Relaxed structures: Nb2WReS8

The Nb and W atoms of Nb2WReS8 were arranged in different patterns on the sites that they share. All patterns used one cell of 24 atoms with 6 of these sites, and the atoms and the lattice relaxed.

Nb2WReS8 (Pmm2), Pmm2 order with 0% unlike pairs, relaxed in r2SCAN+rVV10:
{"group": "Pmm2", "cell": {"a": 3.286, "b": 12.089, "c": 5.617}, "sites": [["Nb", "1b", 0, 0.5, 0.67], ["Nb", "1d", 0.5, 0.5, 0.162], ["Re", "1a", 0, 0, 0.3373], ["S", "2g", 0, 0.1262, 0.6658], ["S", "2g", 0, 0.3705, 0.3324], ["S", "2h", 0.5, 0.1225, 0.1712], ["S", "2h", 0.5, 0.3687, 0.8309], ["W", "1c", 0.5, 0, 0.8297]]}

Nb2WReS8 (Pmm2), Pmm2 order with 0% unlike pairs, relaxed in rVV10:
{"group": "Pmm2", "cell": {"a": 3.322, "b": 12.119, "c": 5.686}, "sites": [["Nb", "1b", 0, 0.5, 0.6664], ["Nb", "1d", 0.5, 0.5, 0.1656], ["Re", "1a", 0, 0, 0.3378], ["S", "2g", 0, 0.1281, 0.6662], ["S", "2g", 0, 0.3683, 0.3317], ["S", "2h", 0.5, 0.1244, 0.1707], ["S", "2h", 0.5, 0.3681, 0.8318], ["W", "1c", 0.5, 0, 0.8295]]}

Nb2WReS8 (Pmm2), Pmm2 order with 57% unlike pairs, relaxed in r2SCAN+rVV10:
{"group": "Pmm2", "cell": {"a": 3.228, "b": 12.309, "c": 5.603}, "sites": [["Nb", "1b", 0, 0.5, 0.6717], ["Nb", "1c", 0.5, 0, 0.8328], ["Re", "1a", 0, 0, 0.3358], ["S", "2g", 0, 0.1279, 0.6576], ["S", "2g", 0, 0.375, 0.3283], ["S", "2h", 0.5, 0.1244, 0.1743], ["S", "2h", 0.5, 0.3718, 0.8385], ["W", "1d", 0.5, 0.5, 0.1623]]}

Nb2WReS8 (Pmm2), Pmm2 order with 57% unlike pairs, relaxed in rVV10:
{"group": "Pmm2", "cell": {"a": 3.271, "b": 12.32, "c": 5.673}, "sites": [["Nb", "1b", 0, 0.5, 0.6711], ["Nb", "1c", 0.5, 0, 0.8325], ["Re", "1a", 0, 0, 0.3359], ["S", "2g", 0, 0.1294, 0.6583], ["S", "2g", 0, 0.3733, 0.3285], ["S", "2h", 0.5, 0.1261, 0.1737], ["S", "2h", 0.5, 0.3704, 0.8383], ["W", "1d", 0.5, 0.5, 0.1629]]}

Nb2WReS8 (Pm), relaxed in rVV10:
{"group": "Pm", "cell": {"a": 6.542, "b": 12.325, "c": 6.546, "beta": 119.97}, "sites": [["Nb", "1a", 0.834, 0, 0.667], ["Nb", "1a", 0.8341, 0, 0.1671], ["Nb", "1b", 0.1629, 0.5, 0.3279], ["Nb", "1b", 0.6631, 0.5, 0.3283], ["Re", "1a", 0.3374, 0, 0.1687], ["Re", "1a", 0.3375, 0, 0.6689], ["S", "2c", 0.1754, 0.1261, 0.8378], ["S", "2c", 0.1754, 0.1261, 0.3379], ["S", "2c", 0.3295, 0.3705, 0.1612], ["S", "2c", 0.3342, 0.3733, 0.6707], ["S", "2c", 0.6599, 0.1294, 0.3299], ["S", "2c", 0.66, 0.1294, 0.83], ["S", "2c", 0.8295, 0.3704, 0.1611], ["S", "2c", 0.8345, 0.3732, 0.6709], ["W", "1b", 0.1674, 0.5, 0.8366], ["W", "1b", 0.667, 0.5, 0.8364]]}

Nb2WReS8 (Amm2), relaxed in rVV10:
{"group": "Amm2", "cell": {"a": 12.207, "b": 6.579, "c": 11.332}, "sites": [["Nb", "2a", 0, 0, 0.3329], ["Nb", "2b", 0.5, 0, 0.1721], ["Nb", "4e", 0.5, 0.2426, 0.4147], ["Re", "4d", 0, 0.248, 0.0821], ["S", "4c", 0.1251, 0, 0.6647], ["S", "4c", 0.1279, 0, 0.1622], ["S", "4c", 0.3651, 0, 0.3339], ["S", "4c", 0.3712, 0, 0.8322], ["S", "8f", 0.1293, 0.2455, 0.9187], ["S", "8f", 0.3713, 0.2473, 0.5849], ["W", "2a", 0, 0, 0.8339], ["W", "2b", 0.5, 0, 0.6671]]}
